Relaxed structures: CoP

In CoP, one Co atom in 16 was replaced by Ni or Cu. All runs used one cell of 32 atoms, in which the atoms and the lattice relaxed.

CoP (Pnma), relaxed in PBEsol (VASP):
{"group": "Pnma", "cell": {"a": 5.003, "b": 3.232, "c": 5.472}, "sites": [["Co", "4c", 0.002, 0.25, 0.1956], ["P", "4c", 0.1903, 0.25, 0.5827]]}

Ni substituting for Co in CoP (Pnma), 1 in 16, relaxed in PBEsol (VASP):
32
Lattice="-5.0088 0 -5.4785 5.0148 0 -5.484 5.0118 -6.4695 -0.0028" pbc="T T T"
Co -0.003 -0.816 -9.894
Co 2.501 -4.041 -9.289
P 5.953 -5.661 -8.696
P 0.961 -2.425 -8.674
P 4.061 -4.043 -7.77
P -0.951 -0.809 -7.767
Ni 7.54 -5.661 -7.165
Co 2.521 -2.41 -7.151
Co 2.518 -5.661 -7.145
Co 5.025 -5.661 -6.56
Co 5.024 -2.432 -6.553
Co 0.012 -2.42 -6.55
P 1.555 -4.038 -5.938
P 6.554 -4.035 -5.923
P -3.457 -0.814 -5.936
P 1.542 -0.817 -5.92
P 3.46 -5.661 -5.032
P 8.492 -5.661 -5.016
P -1.551 -2.426 -5.028
P 3.461 -2.426 -5.031
Co -0.006 -4.037 -4.412
Co 4.998 -4.043 -4.407
Co -0.014 -0.809 -4.405
Co 2.5 -4.047 -3.821
Co -2.512 -0.805 -3.818
Co 2.498 -0.811 -3.808
P 5.969 -5.661 -3.193
P 0.958 -2.427 -3.192
P 4.077 -4.025 -2.3
P -0.935 -0.827 -2.297
Co 2.518 -2.442 -1.669
Co 5.018 -5.661 -1.083

Cu substituting for Co in CoP (Pnma), 1 in 16, relaxed in PBEsol (VASP):
32
Lattice="-5.0073 0 -5.4931 5.0218 0 -5.5064 5.0145 -6.4912 -0.0066" pbc="T T T"
Co -0.003 -0.829 -9.932
Co 2.507 -4.051 -9.307
P 5.931 -5.68 -8.764
P 0.974 -2.429 -8.701
P 4.066 -4.057 -7.792
P -0.948 -0.811 -7.785
Co 2.518 -5.68 -7.159
Cu 7.565 -5.68 -7.228
Co 2.534 -2.41 -7.175
Co 5.033 -5.68 -6.597
Co 0.018 -2.42 -6.565
Co 5.032 -2.448 -6.572
P 1.555 -4.046 -5.961
P -3.459 -0.822 -5.955
P 6.555 -4.027 -5.923
P 1.54 -0.841 -5.917
P 3.466 -5.68 -5.052
P 3.462 -2.433 -5.051
P 8.512 -5.68 -5.012
P -1.552 -2.436 -5.045
Co 5.001 -4.058 -4.42
Co -0.01 -4.04 -4.432
Co -0.013 -0.811 -4.413
Co 2.507 -4.06 -3.851
Co -2.508 -0.808 -3.845
Co 2.5 -0.817 -3.807
P 5.977 -5.68 -3.204
P 0.967 -2.439 -3.201
P 4.11 -4.003 -2.329
P -0.905 -0.865 -2.322
Co 2.526 -2.458 -1.676
Co 5.006 -5.68 -1.104
